Relaxed structures: SrAl2S4

In SrAl2S4, every Al atom was replaced by Sc or In. Each began in the structure of SrAl2S4, and the atoms and the lattice relaxed within its symmetry.

SrAl2S4 (I422), relaxed in LDA (SIESTA):
{"group": "I422", "cell": {"a": 7.263, "c": 5.848}, "sites": [["Al", "4c", 0, 0.5, 0], ["S", "8j", 0.1683, 0.3317, 0.75], ["Sr", "2a", 0, 0, 0]]}

SrSc2S4 (I422), unstable to distortion according to a learned potential, relaxed in HSE06 (VASP):
{"group": "I422", "cell": {"a": 7.502, "c": 6.565}, "sites": [["S", "8j", 0.1714, 0.3286, 0.75], ["Sc", "4c", 0, 0.5, 0], ["Sr", "2a", 0, 0, 0]]}

SrSc2S4 (I422), unstable to distortion according to a learned potential, relaxed in PBEsol (VASP):
{"group": "I422", "cell": {"a": 7.324, "c": 6.514}, "sites": [["S", "8j", 0.176, 0.324, 0.75], ["Sc", "4c", 0, 0.5, 0], ["Sr", "2a", 0, 0, 0]]}

SrIn2S4 (I422), relaxed in HSE06 (VASP):
{"group": "I422", "cell": {"a": 7.548, "c": 6.478}, "sites": [["In", "4c", 0, 0.5, 0], ["S", "8j", 0.1754, 0.3246, 0.75], ["Sr", "2a", 0, 0, 0]]}

SrIn2S4 (I422), relaxed in PBEsol (VASP):
{"group": "I422", "cell": {"a": 7.41, "c": 6.424}, "sites": [["In", "4c", 0, 0.5, 0], ["S", "8j", 0.1803, 0.3197, 0.75], ["Sr", "2a", 0, 0, 0]]}

SrIn2S4 (I422), relaxed in LDA (SIESTA):
{"group": "I422", "cell": {"a": 7.317, "c": 6.381}, "sites": [["In", "4c", 0, 0.5, 0], ["S", "8j", 0.1837, 0.3163, 0.75], ["Sr", "2a", 0, 0, 0]]}

SrSc2S4 (I422), held on the lattice of SrAl2S4, relaxed in HSE06 (VASP):
{"group": "I422", "cell": {"a": 7.499, "c": 5.886}, "sites": [["S", "8j", 0.1792, 0.3208, 0.75], ["Sc", "4c", 0, 0.5, 0], ["Sr", "2a", 0, 0, 0]]}

SrSc2S4 (I422), held on the lattice of SrAl2S4, relaxed in PBEsol (VASP):
{"group": "I422", "cell": {"a": 7.371, "c": 5.868}, "sites": [["S", "8j", 0.1828, 0.3172, 0.75], ["Sc", "4c", 0, 0.5, 0], ["Sr", "2a", 0, 0, 0]]}
